LuPd3Au (P1)

This crystal was built from LuAg4 (I4/m) by replacing Ag by Pd, then replacing 25% of the Pd by Au in an ordered pattern, then rearranging the Au and Pd atoms into a pattern of space group P1.

How was it computed?
The geometry is from r2SCAN (our DFT code, 500 eV cutoff). Single-point runs followed with the hybrid HSE06 (our DFT code). Values from PBEsol (our DFT code) and the machine-learned potential PET-OMAD-S follow a separate relaxation.

Computing times, on virtual CPUs of a shared AMD EPYC server
Method | k-points | One run
r2SCAN (our DFT code) | 7×8×5 | 3.6 min on 4 CPUs
r2SCAN (GPAW) | 7×8×5 | not given
PBEsol (our DFT code) | 7×8×5 | 3 min on 2 CPUs
HSE06 (our DFT code) | 7×8×5 | 5.2 min on 12 CPUs
PET-OMAD-S | n/a | under 1 s on 1 CPU
One run is the wall time to compute the 10-atom cell from scratch, at fixed geometry with those k-points, plus any analysis of its bands, orbitals and charges, which differs between methods.

HSE06 tends to make a metal's bands too wide and its moments too large, so a GGA is often nearer to measurement. The density of states is a broadened average over interpolated bands, and can be 20% or more from the value at the Fermi level itself. The k-mesh alone can make changes of about 3% in the density of states, so its trend here is hardly resolved.

Where are the atoms?
The crystal is triclinic (P1). Its primitive cell in extended XYZ format, in Å:
10
Lattice="-3.2506 3.1921 2.0579 3.1831 3.2463 2.0483 -3.2383 3.1935 -6.1566" pbc="T T T"
Au -0.652 4.489 2.03
Au -4.526 5.819 -2.037
Pd -0.672 4.527 -2.041
Pd -2.649 5.17 -4.118
Pd -2.674 5.194 0.018
Pd 1.208 3.866 -0.026
Pd -2.029 7.084 -2.026
Pd -1.325 2.642 -0.006
Lu 3.096 3.314 2.055
Lu -3.247 3.223 -2.052

What does the calculation predict?
Method | Formation energy (eV/atom) | Volume per atom (Å³) | Bulk modulus (GPa) | Density of states within 0.4 eV of E_F (states/eV per atom)
r2SCAN | −0.688 | 17.02 | n/a | 0.48
HSE06 | n/a | n/a | n/a | 0.38
PBEsol | −0.642 | 16.60 | n/a | 0.54
PET-OMAD-S | −0.558 | 16.64 | 144 | n/a

It has no band gap in r2SCAN. It has none in HSE06 either.

What is known of its stability?
At 0 K, PET-OMAD-S finds no imaginary vibration in a supercell of 80 atoms. In r2SCAN another ordering, of space group P1, lies 6 meV/atom lower.